Relaxed structures: Mg2PCl

Biaxial strain was applied to Mg2PCl in the (0001) plane. Positive strain is tensile. Indices refer to the conventional cell of the ordered crystal (R3m). The atoms and the rest of the lattice relaxed, so that the only stress is the imposed one.

Mg2PCl (R3m), -2.4% biaxial strain in the (0001) plane, relaxed in PBE (VASP):
{"group": "R3m", "cell": {"a": 4.149, "c": 20.479}, "sites": [["Cl", "3a", 0, 0, 0.3772], ["Mg", "3a", 0, 0, 0.2295], ["Mg", "3a", 0, 0, 0.7637], ["P", "3a", 0, 0, 0.8797]]}

Mg2PCl (R3m), -1.2% biaxial strain in the (0001) plane, relaxed in PBE (VASP):
{"group": "R3m", "cell": {"a": 4.2, "c": 20.211}, "sites": [["Cl", "3a", 0, 0, 0.6227], ["Mg", "3a", 0, 0, 0.2371], ["Mg", "3a", 0, 0, 0.771], ["P", "3a", 0, 0, 0.1193]]}

Mg2PCl (R3m), +1.2% biaxial strain in the (0001) plane, relaxed in PBE (VASP):
{"group": "R3m", "cell": {"a": 4.302, "c": 19.679}, "sites": [["Cl", "3a", 0, 0, 0.6226], ["Mg", "3a", 0, 0, 0.2389], ["Mg", "3a", 0, 0, 0.771], ["P", "3a", 0, 0, 0.1175]]}

Mg2PCl (R3m), +2.4% biaxial strain in the (0001) plane, relaxed in PBE (VASP):
{"group": "R3m", "cell": {"a": 4.353, "c": 19.419}, "sites": [["Cl", "3a", 0, 0, 0.3774], ["Mg", "3a", 0, 0, 0.2291], ["Mg", "3a", 0, 0, 0.7601], ["P", "3a", 0, 0, 0.8833]]}

Mg2PCl (R3m), +2.4% biaxial strain in the (0001) plane, other dimensions held, relaxed in PBE (VASP):
{"group": "R3m", "cell": {"a": 4.353, "c": 19.945}, "sites": [["Cl", "3a", 0, 0, 0.3785], ["Mg", "3a", 0, 0, 0.2278], ["Mg", "3a", 0, 0, 0.7618], ["P", "3a", 0, 0, 0.8819]]}
